Trigonal AgPtB from first principles

This crystal was derived from Pt2B (P63/mmc) by making a 4 + 4 superlattice of Pt and Ag (0001) planes.

How was it computed?
The geometry is from r2SCAN (our DFT code, 500 eV cutoff) under symmetry constraints. Single-point runs followed with the hybrid HISS (our DFT code). Values from PBEsol (our DFT code) and the machine-learned potential PET-OMat-S follow a separate relaxation.

Computing times, on virtual CPUs of a shared AMD EPYC server
Method | k-points | One run
r2SCAN (our DFT code) | 12×12×2 | 63 s on 1 CPU
r2SCAN (GPAW) | 12×12×2 | not given
PBEsol (our DFT code) | 12×12×2 | 50 s on 1 CPU
HSE06 (our DFT code) | 11×11×2 | 46 s on 8 CPUs
HISS (our DFT code) | 11×11×2 | 34 s on 8 CPUs
PET-OMat-S | n/a | under 1 s on 1 CPU
One run is the wall time to compute the 12-atom cell from scratch, at fixed geometry with those k-points, plus any analysis of its bands, orbitals and charges, which differs between methods.

HISS tends to make a metal's bands too wide and its moments too large, so a GGA is often nearer to measurement. HISS is a doubly range-separated hybrid on PBE, with exact exchange only at middle range. The density of states is a broadened average over interpolated bands, and can be 20% or more from the value at the Fermi level itself.

Where are the atoms?
data_AgPtB
_symmetry_space_group_name_H-M 'P-3m1'
_symmetry_Int_Tables_number 164
_cell_length_a 2.972
_cell_length_b 2.972
_cell_length_c 21.023
_cell_angle_alpha 90
_cell_angle_beta 90
_cell_angle_gamma 120
loop_
_atom_site_label
_atom_site_fract_x
_atom_site_fract_y
_atom_site_fract_z
B1 0.6667 0.3333 0.1204
B2 0.3333 0.6667 0.3699
Ag1 0.6667 0.3333 0.2978
Pt1 0.3333 0.6667 0.1861
Pt2 0.3333 0.6667 0.0565
Ag2 0.6667 0.3333 0.4422

What does the calculation predict?
Property | Method and value
Formation energy (eV/atom) | r2SCAN gives 0.295, PBEsol gives 0.243, PET-OMat-S gives 0.280
Volume per atom (Å³) | r2SCAN gives 13.40, PBEsol gives 13.04, PET-OMat-S gives 13.63
Bulk modulus (GPa) | PET-OMat-S gives 149
Density of states within 0.4 eV of E_F (states/eV per atom) | r2SCAN gives 0.37, PBEsol gives 0.39, HISS gives 0.32

It has no band gap in r2SCAN. It has none in HSE06 or HISS either.

What is known of its stability?
At 0 K, PET-OMat-S finds no imaginary vibration in a supercell of 48 atoms. In r2SCAN it is unstable against its elements.